Relaxed structures: KHF2

In KHF2, every F atom was replaced by Cl or Br. Each began in the structure of KHF2, and the atoms and the lattice relaxed within its symmetry.

KHF2 (I4/mcm), relaxed in LAK (VASP):
{"group": "I4/mcm", "cell": {"a": 5.552, "c": 6.631}, "sites": [["F", "8h", 0.1457, 0.3543, 0.5], ["H", "4d", 0, 0.5, 0], ["K", "4a", 0, 0, 0.25]]}

KHCl2 (I4/mcm), relaxed in LAK (VASP):
{"group": "I4/mcm", "cell": {"a": 6.858, "c": 7.678}, "sites": [["Cl", "8h", 0.1601, 0.3399, 0.5], ["H", "4d", 0, 0.5, 0], ["K", "4a", 0, 0, 0.25]]}

KHBr2 (I4/mcm), relaxed in LAK (VASP):
{"group": "I4/mcm", "cell": {"a": 7.329, "c": 8.019}, "sites": [["Br", "8h", 0.1645, 0.3355, 0.5], ["H", "4d", 0, 0.5, 0], ["K", "4a", 0, 0, 0.25]]}
